Pb3SnTeSSe2 (C2/m)

This crystal was modelled from Pb3SnS2Se2 (R-3m; itself made from PbS by substitution) by replacing 50% of the S by Te in an ordered pattern.

We optimised the atoms and lattice with plane-wave r2SCAN in VASP, keeping the symmetry. For comparison we relaxed it with PBEsol (VASP).

Computing times, on virtual CPUs of a shared Intel Xeon server
Method | k-points | One run
r2SCAN (VASP) | 5×3×5 | not given
r2SCAN (GPAW) | 5×3×5 | 22 min on 8 CPUs
PBEsol (VASP) | 5×3×5 | not given
MVS (VASP) | 5×3×5 | not given
SCAN (VASP) | 5×3×5 | not given
TPSSh (VASP) | 3×2×3 | not given
HSE06 (VASP) | 3×2×3 | not given
G0W0@r2SCAN (VASP) | 3×2×3 | not given
evGW@r2SCAN (VASP) | 2×1×2 | not given
One run is the wall time to compute the 16-atom cell from scratch, at fixed geometry with those k-points, plus any analysis of its bands, orbitals and charges, which differs between methods.

A machine-learned potential finds that this structure, once disturbed, distorts and gains at least 8 meV per atom. Spin-orbit coupling is left out of the properties listed below, though the crystal holds Pb and Te. The formation energy's elemental references include the S8 molecule.

The crystal is monoclinic (C2/m). Its primitive cell in POSCAR format:
Pb3SnTeSSe2
1.0
-4.3734 0 0
0 -7.535 -0.0203
2.1867 1.2939 14.3341
S Te Se Sn Pb
2 2 4 2 6
Direct
0.9426 0.3135 0.8853
0.0574 0.6865 0.1147
0.4363 0.811 0.8726
0.5637 0.189 0.1274
0.1832 0.0576 0.3664
0.692 0.5666 0.3839
0.8168 0.9424 0.6336
0.308 0.4334 0.6161
0 0 0
0.5 0.5 0
0.3793 0.1494 0.7585
0.8705 0.6084 0.7411
0.6207 0.8506 0.2415
0.1295 0.3916 0.2589
0.2531 0.7615 0.5063
0.7469 0.2385 0.4937

Property | Method and value
Band gap (eV) | r2SCAN gives 0.43, PBEsol gives 0.02
Formation energy (eV/atom) | r2SCAN gives −0.539, PBEsol gives −0.450
Volume per atom (Å³) | r2SCAN gives 29.52, PBEsol gives 28.37

In r2SCAN the gap is direct in this ordered cell; the conduction edge is mainly Pb p and Sn p. evGW@r2SCAN tends to overestimate gaps. The self-consistent evGW@r2SCAN in the program VASP gives a band gap of 0.33 eV.

At 0 K, the machine-learned potential SevenNet-0 finds it unstable, with imaginary vibration at the zone centre (down to 85i cm⁻¹).